Computed properties of TaRuSe4 (P21/c)

TaRuSe4 was modelled from TaRuO4 (P21/c; itself made from RuO2 by substitution) by replacing O by Se.

Quantum ESPRESSO relaxed the cell in PBE, with GBRV 1.5 ultrasoft PBE pseudopotentials, cutoffs of 50 Ry for the orbitals and 400 Ry for the density, and Gaussian smearing of 0.1 eV. A copy was also relaxed with the machine-learned potential MACE-MPA-0.

Computing times, on virtual CPUs of a shared server
Method | k-points | One run
PBE (Quantum ESPRESSO) | 5×5×5 | 2.5 min on 8 CPUs
MACE-MPA-0 | n/a | under 1 s on 1 CPU
One run is the wall time to compute the 12-atom cell from scratch, at fixed geometry with those k-points, plus any analysis of its bands, orbitals and charges, which differs between methods.

A machine-learned potential finds that this structure, once disturbed, distorts and gains at least 27 meV per atom. The density of states is a broadened average over interpolated bands, and can be 20% or more from the value at the Fermi level itself.

The crystal is monoclinic (P21/c). Its primitive cell in POSCAR format:
TaRuSe4
1.0
6.2626 0 -0.0332
0 6.1483 0
-0.0334 0 6.1932
Se Ru Ta
8 2 2
Direct
0.1461 0.8685 0.3682
0.8539 0.3685 0.1318
0.3751 0.132 0.8657
0.6249 0.632 0.6343
0.3751 0.368 0.3657
0.6249 0.868 0.1343
0.1461 0.6315 0.8682
0.8539 0.1315 0.6318
0.5 0.5 0
0.5 0 0.5
0 0.5 0.5
0 0 0

Property | PBE | MACE-MPA-0
Formation energy (eV/atom) | −0.310 | −0.355
Volume per atom (Å³) | 19.87 | 19.76
Bulk modulus (GPa) | n/a | 135
Density of states within 0.4 eV of E_F (states/eV per atom) | 0.60 | n/a

It has no band gap in PBE, and the states at the Fermi level are mainly Ta d, Se p and Ru d.

At 0 K, MACE-MPA-0 finds a vibration that is very soft or unstable.